TiTaRuAl (P4mm)

The starting structure is that of TaRu (Pm-3m), with 1/2 of the Ru replaced by Al and 1/2 of the Ta replaced by Ti in one ordered arrangement.

How was it computed?
Structure relaxed by PBEsol in the program VASP. Relaxed separately: PW91 (GPAW).

Computing times, on virtual CPUs of a shared server
Method | k-points | One run
PBEsol (VASP) | 12×12×5 | not given
PW91 (GPAW) | 12×12×5 | 72 s on 2 CPUs
r2SCAN (VASP) | 12×12×5 | not given
One run is the wall time to compute the 4-atom cell from scratch, at fixed geometry with those k-points, plus any analysis of its bands, orbitals and charges, which differs between methods.

The plasma energy is the unscreened one, from the bands' slopes on the Fermi surface, which was sampled on a fine grid of its own, and not on the k-mesh. It is not the plasmon's energy, which is shifted by transitions between bands. Among metals that have been measured, Drude fits to optical data mostly come within 10% of such values for simple and noble metals. They are up to about 40% lower for transition metals and their compounds, and lower still for strongly correlated ones. The mean over directions is a root mean square, and can be far from the value in any one direction: here the values in the basal plane and along c differ by a factor of up to 1.8. Spin-orbit coupling can matter with Ta: in tests on metals with 5d elements, it lowered the plasma energy by 5% typically and 17% at most. The product ρλ of resistivity and mean free path follows from the Fermi surface alone, which was sampled on a fine grid of its own, and not on the k-mesh. It assumes one mean free path λ for all electrons, and gives neither ρ nor λ by itself. The smaller it is, the less resistivity a thin film's or wire's surfaces add. As a guide to real films it is rough: among metals that have been measured, fits to resistivity against thickness match it for some, and are larger for most, at times tenfold. The mean over directions is a harmonic one, and can be far from the value in any one direction: here the values in the basal plane and along c differ by a factor of up to 3.1. Spin-orbit coupling can matter with Ta: in tests on W and Pt, it raised ρλ by 10 to 25%.

What does the calculation predict?
Property | PBEsol | PW91
Formation energy (eV/atom) | −0.320 | −0.322
Volume per atom (Å³) | 15.63 | 16.13
Drude plasma energy (mean over directions), in eV | 4.16 | n/a
Resistivity times mean free path, ρλ (mean over directions), in 10⁻¹⁶ Ω m² | 9.0 | n/a

It has no band gap in PBEsol, and the states at the Fermi level are mainly Ti d and Ta d. The machine-learned potential SevenNet-l3i5 has no result, as it relaxes the parent to another structure.

What is known of its stability?
At 0 K, PBEsol finds no imaginary vibration at the zone centre.

Where are the atoms?
The crystal is tetragonal (P4mm). Its primitive cell in POSCAR format:
TiTaRuAl
1.0
2.9389 0 0
0 2.9389 0
0 0 7.2377
Al Ti Ru Ta
1 1 1 1
Direct
0 0 0.5052
0.5 0.5 0.7761
0 0 0.9863
0.5 0.5 0.2325